Relaxed structures: CoNi3Cu2

Films of CoNi3Cu2 with (0001) faces were cut to different thicknesses. Each has the bulk's composition, and bare surfaces. The in-plane lattice was held at the bulk's, and all atoms relaxed.

The (0001) surface of CoNi3Cu2 (P-3m1), 6.1 Å film, spin-polarized, relaxed in PBEsol:
12
Lattice="4.9342 0 0 -2.4671 4.2732 0 0 0 17.1783" pbc="T T F"
Co 2.467 1.424 6.543
Ni 0 1.423 6.561
Ni -1.235 3.562 6.561
Ni 1.235 3.562 6.561
Cu 0 0 8.589
Cu 2.467 0 8.589
Cu -1.234 2.137 8.589
Cu 1.234 2.137 8.589
Ni 1.233 0.712 10.617
Ni 3.702 0.712 10.617
Co 0 2.849 10.635
Ni 2.467 2.85 10.617

The (0001) surface of CoNi3Cu2 (P-3m1), 6.1 Å film, spin-polarized, relaxed in r2SCAN:
12
Lattice="4.9518 0 0 -2.4759 4.2884 0 0 0 17.1783" pbc="T T F"
Co 2.476 1.429 6.452
Ni 0 1.423 6.551
Ni -1.244 3.577 6.551
Ni 1.244 3.577 6.551
Cu 0 0 8.589
Cu 2.476 0 8.589
Cu -1.238 2.144 8.589
Cu 1.238 2.144 8.589
Ni 1.232 0.711 10.627
Ni 3.72 0.711 10.627
Ni 2.476 2.866 10.627
Co 0 2.859 10.726

The (0001) surface of CoNi3Cu2 (P-3m1), 12.2 Å film, spin-polarized, relaxed in PBEsol:
24
Lattice="4.9342 0 0 -2.4671 4.2732 0 0 0 23.2611" pbc="T T F"
Co 2.467 1.424 6.542
Ni 0 1.424 6.565
Ni -1.234 3.561 6.565
Ni 1.234 3.561 6.565
Cu 0 0 8.586
Cu -1.233 2.137 8.59
Cu 1.233 2.137 8.59
Cu 0 4.272 8.59
Ni 1.235 0.713 10.643
Ni 3.699 0.713 10.643
Ni 2.467 2.847 10.643
Co 0 2.849 10.678
Ni 0 1.426 12.618
Co 2.467 1.424 12.583
Ni -1.232 3.56 12.618
Ni 1.232 3.56 12.618
Cu 0 0 14.675
Cu 2.467 0.001 14.671
Cu 1.234 2.136 14.671
Cu 3.7 2.136 14.671
Ni 1.233 0.712 16.696
Ni 3.701 0.712 16.696
Co 0 2.849 16.719
Ni 2.467 2.85 16.696

The (0001) surface of CoNi3Cu2 (P-3m1), 12.2 Å film, spin-polarized, relaxed in r2SCAN:
24
Lattice="4.9518 0 0 -2.4759 4.2884 0 0 0 23.2611" pbc="T T F"
Co 2.476 1.429 6.425
Ni 0 1.424 6.526
Ni -1.243 3.577 6.526
Ni 1.243 3.577 6.526
Cu 0 0 8.56
Cu 2.476 0.002 8.55
Cu 1.24 2.143 8.55
Cu 3.712 2.143 8.55
Ni 1.243 0.717 10.629
Ni 3.709 0.717 10.629
Ni 2.476 2.853 10.629
Co 0 2.859 10.658
Ni 0 1.435 12.632
Co 2.476 1.429 12.603
Ni -1.233 3.571 12.632
Ni 1.233 3.571 12.632
Cu 0 0 14.701
Cu -1.236 2.145 14.711
Cu 1.236 2.145 14.711
Cu 0 4.286 14.711
Ni 1.233 0.712 16.735
Ni 3.719 0.712 16.735
Ni 2.476 2.865 16.735
Co 0 2.859 16.836

The (0001) surface of CoNi3Cu2 (P-3m1), 18.2 Å film, spin-polarized, relaxed in PBEsol:
36
Lattice="4.9342 0 0 -2.4671 4.2732 0 0 0 29.344" pbc="T T F"
Co 2.467 1.424 6.536
Ni 0 1.423 6.56
Ni -1.234 3.562 6.56
Ni 1.234 3.562 6.56
Cu 0 0 8.583
Cu -1.233 2.137 8.586
Cu 1.233 2.137 8.586
Cu 0 4.272 8.586
Ni 1.235 0.713 10.639
Ni 3.699 0.713 10.639
Ni 2.467 2.847 10.639
Co 0 2.849 10.675
Ni 0 1.426 12.616
Co 2.467 1.424 12.581
Ni -1.232 3.56 12.616
Ni 1.232 3.56 12.616
Cu 0 0 14.672
Cu 2.467 0 14.672
Cu -1.234 2.137 14.672
Cu 1.234 2.137 14.672
Ni 1.235 0.713 16.728
Ni 3.699 0.713 16.728
Ni 2.467 2.847 16.728
Co 0 2.849 16.763
Ni 0 1.427 18.705
Co 2.467 1.424 18.669
Ni -1.232 3.56 18.705
Ni 1.232 3.56 18.705
Cu 0 0 20.761
Cu 2.467 0.001 20.758
Cu 1.234 2.136 20.758
Cu 3.7 2.136 20.758
Ni 1.233 0.712 22.784
Ni 3.702 0.712 22.784
Co 0 2.849 22.808
Ni 2.467 2.85 22.784

The (0001) surface of CoNi3Cu2 (P-3m1), 18.2 Å film, spin-polarized, relaxed in r2SCAN:
36
Lattice="4.9518 0 0 -2.4759 4.2884 0 0 0 29.344" pbc="T T F"
Co 2.476 1.429 6.4
Ni 0 1.423 6.493
Ni -1.244 3.577 6.493
Ni 1.244 3.577 6.493
Cu 0 0 8.528
Cu 2.476 0.002 8.519
Cu 1.239 2.143 8.519
Cu 3.712 2.143 8.519
Ni 1.242 0.717 10.597
Ni 3.709 0.717 10.597
Co 0 2.859 10.626
Ni 2.476 2.854 10.597
Ni 0 1.433 12.598
Co 2.476 1.429 12.569
Ni -1.235 3.572 12.598
Ni 1.235 3.572 12.598
Cu 0 0 14.672
Cu 2.476 0 14.672
Cu -1.238 2.144 14.672
Cu 1.238 2.144 14.672
Ni 1.241 0.716 16.746
Ni 3.711 0.716 16.746
Ni 2.476 2.856 16.746
Co 0 2.859 16.775
Ni 0 1.435 18.747
Co 2.476 1.429 18.718
Ni -1.234 3.571 18.747
Ni 1.234 3.571 18.747
Cu 0 0 20.816
Cu -1.236 2.145 20.826
Cu 1.236 2.145 20.826
Cu 0 4.287 20.826
Ni 1.232 0.711 22.851
Ni 3.72 0.711 22.851
Co 0 2.859 22.944
Ni 2.476 2.866 22.851
